Relaxed structures: Ge2SeTe

In Ge2SeTe, every Ge atom was replaced by Cd, Sn or Pb. Each began in the structure of Ge2SeTe, and the atoms and the lattice relaxed within its symmetry.

Ge2SeTe (P4/mmm), unstable to distortion according to a learned potential, relaxed in PBEsol (GPAW):
{"group": "P4/mmm", "cell": {"a": 4.059, "c": 5.739}, "sites": [["Ge", "1a", 0, 0, 0], ["Ge", "1d", 0.5, 0.5, 0.5], ["Se", "1b", 0, 0, 0.5], ["Te", "1c", 0.5, 0.5, 0]]}

Cd2SeTe (P4/mmm), unstable to distortion according to a learned potential, relaxed in PBEsol (GPAW):
{"group": "P4/mmm", "cell": {"a": 4.104, "c": 5.834}, "sites": [["Cd", "1a", 0, 0, 0], ["Cd", "1d", 0.5, 0.5, 0.5], ["Se", "1b", 0, 0, 0.5], ["Te", "1c", 0.5, 0.5, 0]]}

Sn2SeTe (P4/mmm), held on the lattice of Ge2SeTe, relaxed in r2SCAN (VASP):
{"group": "P4/mmm", "cell": {"a": 4.106, "c": 5.807}, "sites": [["Se", "1b", 0, 0, 0.5], ["Sn", "1a", 0, 0, 0], ["Sn", "1d", 0.5, 0.5, 0.5], ["Te", "1c", 0.5, 0.5, 0]]}

Sn2SeTe (P4/mmm), held on the lattice of Ge2SeTe, relaxed in PBEsol (GPAW):
{"group": "P4/mmm", "cell": {"a": 4.056, "c": 5.742}, "sites": [["Se", "1b", 0, 0, 0.5], ["Sn", "1a", 0, 0, 0], ["Sn", "1d", 0.5, 0.5, 0.5], ["Te", "1c", 0.5, 0.5, 0]]}
